Ba2CrVS6 (P-3m1)

Ba2CrVS6 was derived from Ba2TiVS6 (P-3m1) by replacing Ti by Cr.

How was it computed?
The geometry is from PBEsol (GPAW, 550 eV cutoff) under symmetry constraints. Values from the machine-learned potential PET-OMat-S follow a separate relaxation.

Computing times, on virtual CPUs of a shared server
Method | k-points | One run
PBEsol (GPAW) | 6×6×6 | 2 min on 8 CPUs
PET-OMat-S | n/a | under 1 s on 1 CPU
One run is the wall time to compute the 10-atom cell from scratch, at fixed geometry with those k-points, plus any analysis of its bands, orbitals and charges, which differs between methods.

The density of states is a broadened average over interpolated bands, and can be 20% or more from the value at the Fermi level itself. The formation energy's elemental references include the S8 molecule. The spins were started parallel, and another order may lie lower.

What does the calculation predict?
Property | PBEsol | PET-OMat-S
Formation energy (eV/atom) | n/a | −1.298
Spin moment per atom (μB) | 0.25 | n/a
Volume per atom (Å³) | 21.01 | 22.38
Bulk modulus (GPa) | n/a | 48
Density of states at E_F (states/eV per atom) | 0.38 | n/a

It has no band gap in PBEsol, and the states at the Fermi level are mainly S p, V d and Cr d.

What is known of its stability?
At 0 K, PET-OMat-S finds it unstable, with imaginary vibration at the zone centre (down to 107i cm⁻¹).

Where are the atoms?
The crystal is trigonal (P-3m1). Its primitive cell in POSCAR format:
Ba2CrVS6
1.0
3.3012 0 5.7178
3.3012 0 -5.7178
0 5.5652 0
S Cr V Ba
6 1 1 2
Direct
0.1648 0.8352 0.2512
0.1648 0.3296 0.2512
0.6704 0.8352 0.2512
0.8352 0.1648 0.7488
0.8352 0.6704 0.7488
0.3296 0.1648 0.7488
0 0 0.5
0 0 0
0.3333 0.6667 0.7495
0.6667 0.3333 0.2505